Relaxed structures: VPt3Zn2

The outermost plane of Pt on both faces of a (110) film of VPt3Zn2 was replaced by Ni, Pd or Au. The film has 24 atoms in its cell. They relaxed, at the in-plane lattice that an earlier step gave it.

A (110) film of VPt3Zn2, about 8 Å thick ({110} on the underlying tetragonal axes), relaxed in PBEsol:
24
Lattice="10.9297 0 0 0 3.9107 0 0 0 18.8659" pbc="T T F"
Zn 3.669 1.955 6.307
Zn 7.261 1.955 6.307
Pt 5.465 0 6.486
Pt 1.801 0 6.571
Pt 9.129 0 6.571
V 0 1.955 6.755
Zn 3.707 0 8.4
Zn 7.223 0 8.4
Pt 5.465 1.955 8.432
V 0 0 8.481
Pt 1.847 1.955 8.473
Pt 9.083 1.955 8.473
Pt 1.847 0 10.393
Pt 5.465 0 10.434
Pt 9.083 0 10.393
V 0 1.955 10.385
Zn 3.707 1.955 10.466
Zn 7.223 1.955 10.466
V 0 0 12.111
Pt 1.801 1.955 12.294
Pt 9.129 1.955 12.294
Pt 5.465 1.955 12.38
Zn 3.669 0 12.559
Zn 7.261 0 12.559

A (110) film of VPt3Zn2, about 8 Å thick ({110} on the underlying tetragonal axes), relaxed in r2SCAN:
24
Lattice="10.9297 0 0 0 3.9107 0 0 0 18.8659" pbc="T T F"
Zn 3.672 1.955 6.259
Zn 7.258 1.955 6.259
Pt 5.465 0 6.444
Pt 1.81 0 6.541
Pt 9.12 0 6.541
V 0 1.955 6.745
Zn 3.716 0 8.383
Zn 7.213 0 8.383
Pt 5.465 1.955 8.419
V 0 0 8.468
Pt 1.863 1.955 8.466
Pt 9.066 1.955 8.466
Pt 1.863 0 10.399
Pt 5.465 0 10.447
Pt 9.066 0 10.399
V 0 1.955 10.397
Zn 3.716 1.955 10.483
Zn 7.213 1.955 10.483
V 0 0 12.121
Pt 1.81 1.955 12.325
Pt 9.12 1.955 12.325
Pt 5.465 1.955 12.422
Zn 3.672 0 12.607
Zn 7.258 0 12.607

A (110) film of VPt3Zn2, about 8 Å thick ({110} on the underlying tetragonal axes), with Ni for the outermost Pt, spin-polarized, relaxed in PBEsol:
24
Lattice="10.9297 0 0 0 3.9107 0 0 0 19.2513" pbc="T T F"
Zn 3.641 1.955 6.716
Zn 7.289 1.955 6.716
Ni 5.465 0 6.901
V 0 1.955 6.944
Ni 1.746 0 6.967
Ni 9.183 0 6.967
Zn 3.69 0 8.621
Zn 7.239 0 8.621
Pt 1.838 1.955 8.643
Pt 5.465 1.955 8.591
Pt 9.092 1.955 8.643
V 0 0 8.674
Pt 1.838 0 10.608
Pt 9.092 0 10.608
V 0 1.955 10.577
Zn 3.69 1.955 10.63
Zn 7.239 1.955 10.63
Pt 5.465 0 10.66
V 0 0 12.307
Ni 1.746 1.955 12.285
Ni 9.183 1.955 12.285
Ni 5.465 1.955 12.35
Zn 3.641 0 12.535
Zn 7.289 0 12.535

A (110) film of VPt3Zn2, about 8 Å thick ({110} on the underlying tetragonal axes), with Ni for the outermost Pt, spin-polarized, relaxed in r2SCAN (doubtful):
24
Lattice="10.9297 0 0 0 3.9107 0 0 0 19.2513" pbc="T T F"
V 0 1.955 6.686
Zn 3.62 1.955 6.714
Zn 7.309 1.955 6.714
Ni 1.856 0 6.944
Ni 5.465 0 6.902
Ni 9.073 0 6.944
V 0 0 8.5
Pt 1.772 1.955 8.636
Pt 5.465 1.955 8.574
Pt 9.158 1.955 8.636
Zn 3.678 0 8.66
Zn 7.251 0 8.66
Pt 1.772 0 10.615
Pt 9.158 0 10.615
Zn 3.678 1.955 10.592
Zn 7.251 1.955 10.592
Pt 5.465 0 10.677
V 0 1.955 10.752
Ni 1.856 1.955 12.308
Ni 5.465 1.955 12.349
Ni 9.073 1.955 12.308
Zn 3.62 0 12.537
Zn 7.309 0 12.537
V 0 0 12.565

A (110) film of VPt3Zn2, about 8 Å thick ({110} on the underlying tetragonal axes), with Pd for the outermost Pt, relaxed in PBEsol:
24
Lattice="10.9297 0 0 0 3.9107 0 0 0 19.2513" pbc="T T F"
Pd 5.465 0 6.646
Zn 3.671 1.955 6.605
Zn 7.259 1.955 6.605
Pd 1.836 0 6.738
Pd 9.094 0 6.738
V 0 1.955 7.055
Zn 3.716 0 8.59
Zn 7.214 0 8.59
Pt 5.465 1.955 8.617
V 0 0 8.697
Pt 1.873 1.955 8.653
Pt 9.057 1.955 8.653
Pt 1.873 0 10.598
Pt 5.465 0 10.635
Pt 9.057 0 10.598
V 0 1.955 10.555
Zn 3.716 1.955 10.661
Zn 7.214 1.955 10.661
V 0 0 12.196
Pd 1.836 1.955 12.513
Pd 9.094 1.955 12.513
Zn 3.671 0 12.647
Zn 7.259 0 12.647
Pd 5.465 1.955 12.605

A (110) film of VPt3Zn2, about 8 Å thick ({110} on the underlying tetragonal axes), with Pd for the outermost Pt, relaxed in r2SCAN:
24
Lattice="10.9297 0 0 0 3.9107 0 0 0 19.2513" pbc="T T F"
Pd 5.465 0 6.595
Zn 3.676 1.955 6.57
Zn 7.254 1.955 6.57
Pd 1.854 0 6.698
Pd 9.076 0 6.698
V 0 1.955 7.057
Zn 3.725 0 8.576
Zn 7.204 0 8.576
Pt 1.891 1.955 8.64
Pt 5.465 1.955 8.599
Pt 9.038 1.955 8.64
V 0 0 8.687
Pt 1.891 0 10.611
Pt 9.038 0 10.611
V 0 1.955 10.565
Pt 5.465 0 10.652
Zn 3.725 1.955 10.675
Zn 7.204 1.955 10.675
V 0 0 12.194
Pd 1.854 1.955 12.554
Pd 9.076 1.955 12.554
Zn 3.676 0 12.682
Zn 7.254 0 12.682
Pd 5.465 1.955 12.656

A (110) film of VPt3Zn2, about 8 Å thick ({110} on the underlying tetragonal axes), with Au for the outermost Pt, spin-polarized, relaxed in PBEsol:
24
Lattice="10.9297 0 0 0 3.9107 0 0 0 19.2513" pbc="T T F"
Zn 3.683 1.955 6.45
Zn 7.247 1.955 6.45
Au 5.465 0 6.556
Au 1.935 0 6.66
Au 8.994 0 6.66
V 0 1.955 6.896
Pt 5.465 1.955 8.595
V 0 0 8.676
Zn 3.717 0 8.657
Zn 7.213 0 8.657
Pt 1.836 1.955 8.659
Pt 9.094 1.955 8.659
Pt 1.836 0 10.592
Pt 9.094 0 10.592
V 0 1.955 10.576
Zn 3.717 1.955 10.594
Zn 7.213 1.955 10.594
Pt 5.465 0 10.657
V 0 0 12.356
Au 1.935 1.955 12.591
Au 8.994 1.955 12.591
Au 5.465 1.955 12.695
Zn 3.683 0 12.802
Zn 7.247 0 12.802

A (110) film of VPt3Zn2, about 8 Å thick ({110} on the underlying tetragonal axes), with Au for the outermost Pt, spin-polarized, relaxed in r2SCAN (doubtful):
24
Lattice="10.9297 0 0 0 3.9107 0 0 0 19.2513" pbc="T T F"
Zn 3.718 1.955 6.363
Zn 7.212 1.955 6.363
Au 5.465 0 6.523
Au 2.001 0 6.597
Au 8.928 0 6.597
V 0 1.955 6.59
V 0 0 8.605
Pt 1.797 1.955 8.631
Pt 5.465 1.955 8.585
Pt 9.132 1.955 8.631
Zn 3.703 0 8.67
Zn 7.226 0 8.67
Pt 1.797 0 10.62
Pt 9.132 0 10.62
V 0 1.955 10.646
Zn 3.703 1.955 10.582
Zn 7.226 1.955 10.582
Pt 5.465 0 10.666
V 0 0 12.661
Au 2.001 1.955 12.654
Au 5.465 1.955 12.728
Au 8.928 1.955 12.654
Zn 3.718 0 12.889
Zn 7.212 0 12.889
